SrYAgCuO5 (P4mm)

This crystal was modelled from BaYAgCuO5 (P4mm) by replacing Ba by Sr.

VASP relaxed the cell in PBE, with PBE PAW potentials (O, Cu, Sr_sv, Y_sv, Ag), a 520 eV cutoff, Gaussian smearing of 0.1 eV. That geometry also served for the hybrid HSE06 (VASP). A copy was also relaxed with the machine-learned potential SevenNet-0.

Computing times, on virtual CPUs of a shared server
Method | k-points | One run
PBE (VASP) | 8×8×4 | 2.2 min on 6 CPUs
HSE06 (VASP) | 4×4×2 | 21 min on 16 CPUs
SevenNet-0 | n/a | under 1 s on 1 CPU
One run is the wall time to compute the 9-atom cell from scratch, at fixed geometry with those k-points, plus any analysis of its bands, orbitals and charges, which differs between methods.

The density of states is a broadened average over interpolated bands, and can be 20% or more from the value at the Fermi level itself. The spins were started parallel, and another order may lie lower.

The crystal is tetragonal (P4mm). Its primitive cell in JSON:
{"lattice_angstrom": [[-3.9218, 0.0, 0.0], [0.0, -3.9218, 0.0], [0.0, 0.0, 8.0417]], "species": ["O", "O", "O", "O", "O", "Cu", "Y", "Ag", "Sr"], "fractional": [[0.5, 0.0, 0.6228], [0.0, 0.5, 0.6228], [0.5, 0.0, 0.2736], [0.0, 0.5, 0.2736], [0.0, 0.0, 0.9836], [0.0, 0.0, 0.2372], [0.5, 0.5, 0.4573], [0.0, 0.0, 0.6967], [0.5, 0.5, 0.0202]]}

At 0 K, SevenNet-0 finds almost no stiffness against one strain.

Property | PBE | HSE06 | SevenNet-0
Formation energy (eV/atom) | −1.693 | n/a | −1.711
Spin moment per atom (μB) | 0.05 | 0.21 | n/a
Volume per atom (Å³) | 13.74 | n/a | 13.88
Density of states at E_F (states/eV per atom) | 0.44 | n/a | n/a

It has no band gap in PBE, and the states at the Fermi level are mainly O p and Cu d. With 10×10×5 k-points in place of 8×8×4, PBE gives a spin moment per atom of 0.01 μB and a density of states at E_F of 0.50 states/eV per atom. Local-orbital PBE in the program CP2K has no result, as it failed a test of convergence.